Computed properties of Fe2Au6Ag (C2/m)

Fe2Au6Ag was modelled from Fe2Pt6Cu (C2/m) by replacing Pt by Au, then replacing Cu by Ag.

VASP relaxed the cell in PBEsol, with PBE PAW potentials (Fe, Ag, Au), a 520 eV cutoff, Gaussian smearing of 0.1 eV. That geometry also served for r2SCAN+SOC (VASP). A copy was also relaxed with the machine-learned potential MACE-MPA-0.

Computing times, on virtual CPUs of a shared Intel Xeon server
Method | k-points | One run
PBEsol (VASP) | 8×8×4 | not given
r2SCAN (Quantum ESPRESSO) | 8×8×4 | 46 min on 16 CPUs
r2SCAN+SOC (VASP) | 8×8×4 | not given
mBEEF (VASP) | 8×8×4 | not given
MACE-MPA-0 | n/a | under 1 s on 1 CPU
PBEsol+DMFT (w2dynamics) | 10×10×4 | not given
One run is the wall time to compute the 9-atom cell from scratch, at fixed geometry with those k-points, plus any analysis of its bands, orbitals and charges, which differs between methods. DMFT's k-points and times are for primitive cells, which can have fewer atoms, and one run covers its bands and all the iterations of its loop.

The density of states is a broadened average over interpolated bands, and can be 20% or more from the value at the Fermi level itself. The spins were started parallel, and another order may lie lower.

{"space_group": "C2/m (No. 12)", "abc_angstrom": [8.85, 3.995, 8.496], "angles": [90, 107.33, 90], "sites": [["Fe", "4i", 0.6727, 0, 0.2259], ["Ag", "2a", 0, 0, 0], ["Au", "4i", 0.0006, 0, 0.3257], ["Au", "4i", 0.3303, 0, 0.4423], ["Au", "4i", 0.334, 0, 0.1088]]}

Property | PBEsol | r2SCAN+SOC | MACE-MPA-0
Formation energy (eV/atom) | 0.118 | n/a | 0.127
Spin moment per atom (μB) | 0.72 | 0.76 | n/a
Volume per atom (Å³) | 15.93 | n/a | 16.83
Bulk modulus (GPa) | n/a | n/a | 125
Density of states at E_F (states/eV per atom) | 0.92 | 0.48 | n/a

It has no band gap in PBEsol, and the states at the Fermi level are mainly Fe d. The force field EAM disagrees on the bulk modulus, giving 173 GPa. Local-orbital PBEsol in the program SIESTA has no result, as it relaxes the parent to another structure. The hybrid HSE06 in the program VASP has no result, as it failed a test of convergence. Dynamical mean-field theory (PBEsol+DMFT in w2dynamics; U = 6.6 eV and J = 0.82 eV on Fe d) describes the paramagnet at 600 K. Such results depend on U and J. The paramagnet is a metal whose carriers scatter strongly off the large moments of Fe, so no mass enhancement is given. It has unscreened d moments of up to 2.8 μB.

At 0 K, MACE-MPA-0 finds no imaginary vibration in a supercell of 72 atoms. In PBEsol it is unstable against its elements.